Relaxed structures: Hf2S3Te

Sheets with different numbers of (100) layers were taken from layered Hf2S3Te, stacked as in the bulk. Indices refer to the conventional cell of the ordered crystal (Pm). Each sheet stands free in vacuum, and its atoms and in-plane lattice relaxed.

Hf2S3Te (Pm), relaxed in rVV10 (our DFT code):
{"group": "Pm", "cell": {"a": 6.282, "b": 3.745, "c": 6.478, "beta": 90.75}, "sites": [["Hf", "1a", 0.9806, 0, 0.9932], ["Hf", "1b", 0.9881, 0.5, 0.5062], ["S", "1a", 0.2149, 0, 0.6694], ["S", "1a", 0.7682, 0, 0.3289], ["S", "1b", 0.7581, 0.5, 0.832], ["Te", "1b", 0.29, 0.5, 0.1703]]}

Hf2S3Te (Pm), relaxed in rev-vdW-DF2 (CP2K):
{"group": "Pm", "cell": {"a": 6.283, "b": 3.696, "c": 6.395, "beta": 90.85}, "sites": [["Hf", "1a", 0.9803, 0, 0.9932], ["Hf", "1b", 0.9889, 0.5, 0.5066], ["S", "1a", 0.2143, 0, 0.67], ["S", "1a", 0.7688, 0, 0.3288], ["S", "1b", 0.7586, 0.5, 0.8309], ["Te", "1b", 0.2891, 0.5, 0.1705]]}

A sheet of Hf2S3Te (Pm), 1 layer, relaxed in HSE06+D3 (VASP):
6
Lattice="3.7022 0 0 0 6.3937 0 0 0 16.3413" pbc="T T F"
S 1.851 1.04 6.542
S 0 4.283 6.571
Hf 0 0.037 7.921
Hf 1.851 3.162 7.928
S 0 2.142 9.326
Te 1.851 5.321 9.828

A sheet of Hf2S3Te (Pm), 1 layer, relaxed in rVV10 (our DFT code):
6
Lattice="3.7484 0 0 0 6.481 0 0 0 16.3413" pbc="T T F"
S 1.874 1.055 6.518
S 0 4.343 6.554
Hf 0 0.038 7.907
Hf 1.874 3.206 7.929
S 0 2.168 9.346
Te 1.874 5.393 9.863

A sheet of Hf2S3Te (Pm), 1 layer, relaxed in r2SCAN+D3(BJ) (our DFT code):
6
Lattice="3.7189 0 0 0 6.4238 0 0 0 16.3413" pbc="T T F"
S 1.859 1.045 6.541
S 0 4.304 6.571
Hf 0 0.037 7.918
Hf 1.859 3.176 7.928
S 0 2.152 9.327
Te 1.859 5.346 9.831

A sheet of Hf2S3Te (Pm), 1 layer, relaxed in rev-vdW-DF2 (CP2K):
6
Lattice="3.6998 0 0 0 6.3948 0 0 0 16.3413" pbc="T T F"
S 1.85 1.041 6.523
S 0 4.285 6.557
Hf 0 0.04 7.912
Hf 1.85 3.161 7.926
S 0 2.141 9.34
Te 1.85 5.32 9.858

A sheet of Hf2S3Te (Pm), 2 layers, relaxed in HSE06+D3 (VASP):
12
Lattice="3.6969 0 0 0 6.3862 0 0 0 22.6226" pbc="T T F"
S 1.848 1.052 6.448
S 0 4.283 6.483
Hf 0 0.045 7.828
Hf 1.848 3.165 7.844
S 0 2.145 9.247
Te 1.848 5.326 9.729
S 1.848 1.114 12.908
S 0 4.349 12.946
Hf 0 0.11 14.289
Hf 1.848 3.229 14.301
S 0 2.211 15.7
Te 1.848 5.389 16.197

A sheet of Hf2S3Te (Pm), 2 layers, relaxed in rVV10 (our DFT code):
12
Lattice="3.7468 0 0 0 6.4788 0 0 0 22.6226" pbc="T T F"
S 1.873 1.066 6.499
S 0 4.336 6.546
Hf 0 0.042 7.886
Hf 1.873 3.204 7.926
S 0 2.164 9.352
Te 1.873 5.399 9.832
S 1.873 1.139 12.801
S 0 4.417 12.853
Hf 0 0.122 14.198
Hf 1.873 3.282 14.229
S 0 2.245 15.645
Te 1.873 5.474 16.155

A sheet of Hf2S3Te (Pm), 2 layers, relaxed in r2SCAN+D3(BJ) (our DFT code):
12
Lattice="3.7169 0 0 0 6.4191 0 0 0 22.6226" pbc="T T F"
S 1.858 1.055 6.511
S 0 4.298 6.551
Hf 0 0.041 7.886
Hf 1.858 3.176 7.911
S 0 2.149 9.318
Te 1.858 5.35 9.789
S 1.858 1.127 12.841
S 0 4.375 12.884
Hf 0 0.117 14.22
Hf 1.858 3.25 14.24
S 0 2.225 15.637
Te 1.858 5.423 16.133

A sheet of Hf2S3Te (Pm), 2 layers, relaxed in rev-vdW-DF2 (CP2K):
12
Lattice="3.6977 0 0 0 6.3951 0 0 0 22.6226" pbc="T T F"
S 1.849 1.048 6.502
S 0 4.28 6.545
Hf 0 0.04 7.891
Hf 1.849 3.156 7.914
S 0 2.137 9.343
Te 1.849 5.324 9.825
S 1.849 1.125 12.81
S 0 4.366 12.858
Hf 0 0.125 14.212
Hf 1.849 3.24 14.222
S 0 2.224 15.641
Te 1.849 5.402 16.156
